Orthorhombic SrCuCo2F8 from first principles

The starting structure is a calculated one from the Alexandria database (agm004909972).

How was it computed?
Structure relaxed by r2SCAN in our DFT code. Also run on that structure: the hybrid HSE06 (our DFT code). Relaxed separately: PBEsol (our DFT code).

Computing times, on virtual CPUs of a shared AMD EPYC server
Method | k-points | One run
r2SCAN (our DFT code) | 5×5×4 | 1.8 min on 1 CPU
r2SCAN (VASP) | 5×5×4 | not given
PBEsol (our DFT code) | 5×5×4 | 73 s on 1 CPU
MVS (VASP) | 5×5×4 | not given
r2SCAN+rVV10 (our DFT code) | 5×5×4 | 83 s on 2 CPUs
HISS (our DFT code) | 3×3×2 | 64 s on 1 CPU
HSE06 (our DFT code) | 3×3×2 | 74 s on 1 CPU
PBEsol+DMFT (w2dynamics) | 8×8×6 | not given
One run is the wall time to compute the 12-atom cell from scratch, at fixed geometry with those k-points, plus any analysis of its bands, orbitals and charges, which differs between methods. DMFT's k-points and times are for primitive cells, which can have fewer atoms, and one run covers its bands and all the iterations of its loop.

Bulk SrCuCo2F8 was computed with parallel spins. At its relaxed geometry under PBEsol, the lower of two antiparallel starts ends within 15 meV per magnetic atom, so the true order is left open.

What does the calculation predict?
Property | r2SCAN | HSE06 | PBEsol
Band gap (eV) | 0.32 | 2.84 | 0.00
Formation energy (eV/atom) | −2.565 | n/a | −2.119
Spin moment per atom (μB) | 0.58 | 0.58 | 0.58
Volume per atom (Å³) | 13.37 | n/a | 13.26
Bulk modulus (GPa) | n/a | n/a | 82
Shear modulus (GPa) | n/a | n/a | 22

In r2SCAN the valence edge is mainly Co d; the conduction edge is mainly Cu d. In VASP, r2SCAN gives a band gap of 0.00 eV and a spin moment per atom of 0.51 μB. The hybrid HISS in our DFT code disagrees on the band gap, giving 4.36 eV. The machine-learned potential MACE-MPA-0 disagrees on the volume per atom, giving 14.39 Å³. Dynamical mean-field theory (PBEsol+DMFT in w2dynamics; U = 8.1 eV and J = 0.88 eV on Co d; U = 9.4 eV and J = 0.98 eV on Cu d; a static U of 12 eV on F p) describes the paramagnet at 600 K. Such results depend on U and J, and a gap is typically 0.6 eV off. The paramagnet is an insulator, whose states are 93% Co and Cu d just below the gap and 98% just above. It has a gap of about 6.0 eV and unscreened d moments of up to 2.9 μB.

What is known of its stability?
At 0 K, PBEsol finds no imaginary vibration at the zone centre.

Where are the atoms?
The crystal is orthorhombic (Cmmm). Its primitive cell in extended XYZ format, in Å:
12
Lattice="3.3781 -3.6005 0 3.3781 3.6005 0 0 0 6.5977" pbc="T T T"
F 3.378 -1.21 0
F 3.378 1.21 0
F 3.378 -1.322 3.299
F 3.378 1.322 3.299
F 1.379 0 1.901
F 5.377 0 4.697
F 5.377 0 1.901
F 1.379 0 4.697
Co 3.378 0 1.763
Co 3.378 0 4.834
Cu 0 0 3.299
Sr 0 0 0